Relaxed structures: GaAl5As6

In GaAl5As6, a fraction x of the As atoms was replaced by P. Every composition used one cell of 12 atoms with 6 of these sites, and the atoms and the lattice relaxed.

GaAl5As5P (Pm), relaxed in PBE (VASP):
{"group": "Pm", "cell": {"a": 5.689, "b": 4.029, "c": 12.094, "beta": 90.01}, "sites": [["Al", "1a", 0.0141, 0, 0.8335], ["Al", "1a", 0.9975, 0, 0.1652], ["Al", "1b", 0.4967, 0.5, 0.6728], ["Al", "1b", 0.4967, 0.5, 0.9941], ["Al", "1b", 0.4974, 0.5, 0.3331], ["As", "1a", 0.7484, 0, 0.3328], ["As", "1a", 0.7499, 0, 0.6706], ["As", "1a", 0.7503, 0, 0.9966], ["As", "1b", 0.2501, 0.5, 0.1639], ["As", "1b", 0.2519, 0.5, 0.5026], ["Ga", "1a", 0.9973, 0, 0.5014], ["P", "1b", 0.2499, 0.5, 0.8335]]}
